Relaxed structures: Sn3PtS6Se2

Hydrostatic pressure was applied to Sn3PtS6Se2. The atoms and the lattice relaxed at each pressure.

Sn3PtS6Se2 (Cm), relaxed in PBE+D3(BJ) (VASP):
{"group": "Cm", "cell": {"a": 23.366, "b": 3.683, "c": 6.371, "beta": 105.25}, "sites": [["Pt", "2a", 0.2509, 0.5, 0.7524], ["S", "2a", 0.0658, 0, 0.7224], ["S", "2a", 0.0667, 0.5, 0.2304], ["S", "2a", 0.1953, 0, 0.5536], ["S", "2a", 0.3067, 0, 0.9529], ["S", "2a", 0.3138, 0.5, 0.5046], ["S", "2a", 0.4359, 0, 0.7702], ["Se", "2a", 0.1838, 0.5, 0.0039], ["Se", "2a", 0.4273, 0.5, 0.2563], ["Sn", "2a", 0.0015, 0, 0.995], ["Sn", "2a", 0.2527, 0, 0.2601], ["Sn", "2a", 0.4996, 0, 0.4982]]}

Sn3PtS6Se2 (started in Cm), at 1 GPa, relaxed in r2SCAN+D3(BJ) (VASP):
12
Lattice="0.0002 3.6599 0 -1.5419 0 6.1364 11.7918 -1.8293 -0.2037" pbc="T T T"
Sn 11.754 1.831 -0.174
S 4.5 1.83 0.206
Pt 5.495 0 1.419
S 1.128 1.83 1.381
S 9.844 1.831 1.528
S 6.489 1.83 2.625
S 3.649 0 2.978
Sn -0.769 1.83 3.078
Sn 4.693 1.83 4.441
Se 0.531 0 4.522
S 9.064 0.001 4.552
Se 5.894 0 5.972

Sn3PtS6Se2 (started in Cm), at 1 GPa, relaxed in PBE+D3(BJ) (VASP):
12
Lattice="0.0008 3.6744 0.0001 -1.5484 -0.0001 6.1629 11.4124 -1.8346 -0.3123" pbc="T T T"
Sn 11.36 1.84 -0.287
S 4.315 1.838 0.164
Pt 5.305 0.001 1.375
S 1.136 1.838 1.373
S 9.449 1.84 1.436
S 6.296 1.838 2.579
S 3.451 0.001 2.93
Sn -0.76 1.837 3.091
S 8.659 0.003 4.449
Sn 4.498 1.838 4.407
Se 0.545 0 4.554
Se 5.709 0.001 5.952

Sn3PtS6Se2 (started in Cm), at 2 GPa, relaxed in r2SCAN+D3(BJ) (VASP):
12
Lattice="0.0003 3.6507 0 -1.5404 -0.0001 6.12 11.58 -1.8243 -0.2528" pbc="T T T"
Sn 11.535 1.826 -0.227
S 4.398 1.826 0.182
Pt 5.392 0 1.394
S 1.124 1.825 1.37
S 9.636 1.827 1.477
S 6.385 1.826 2.601
S 3.546 0.001 2.946
Sn -0.762 1.825 3.068
Sn 4.587 1.826 4.406
Se 0.531 0 4.514
S 8.851 0.001 4.481
Se 5.788 0 5.932

Sn3PtS6Se2 (started in Cm), at 2 GPa, relaxed in PBE+D3(BJ) (VASP):
12
Lattice="0.0011 3.6664 0.0002 -1.5494 -0.0002 6.1472 11.2144 -1.8295 -0.3629" pbc="T T T"
Sn 11.152 1.838 -0.342
S 4.222 1.835 0.139
Pt 5.21 0.001 1.35
S 1.13 1.834 1.36
S 9.254 1.837 1.385
S 6.198 1.834 2.556
S 3.354 0.002 2.897
Sn -0.753 1.833 3.082
S 8.458 0.004 4.376
Sn 4.398 1.835 4.371
Se 0.542 0 4.547
Se 5.608 0.001 5.911

Sn3PtS6Se2 (started in Cm), at 3 GPa, relaxed in r2SCAN+D3(BJ) (VASP):
12
Lattice="0.0005 3.6421 0.0001 -1.5393 -0.0001 6.1043 11.4107 -1.8194 -0.2921" pbc="T T T"
Sn 11.36 1.823 -0.269
S 4.316 1.822 0.163
Pt 5.31 0.001 1.373
S 1.121 1.821 1.361
S 9.47 1.823 1.436
S 6.301 1.821 2.581
S 3.463 0.001 2.918
Sn -0.757 1.821 3.06
S 8.682 0.002 4.422
Sn 4.502 1.822 4.375
Se 0.53 0 4.506
Se 5.703 0 5.896

Sn3PtS6Se2 (started in Cm), at 3 GPa, relaxed in PBE+D3(BJ) (VASP):
12
Lattice="0.0014 3.6592 0.0002 -1.5503 -0.0003 6.1323 11.0543 -1.8251 -0.4039" pbc="T T T"
Sn 10.984 1.835 -0.388
Se 7.075 0.002 -0.257
S 4.146 1.832 0.119
Pt 5.133 0.002 1.329
S 1.125 1.83 1.349
S 9.098 1.834 1.345
S 6.118 1.831 2.536
S 3.275 0.002 2.87
Sn -0.747 1.829 3.074
S 8.296 0.005 4.314
Sn 4.316 1.831 4.34
Se 0.539 0 4.541
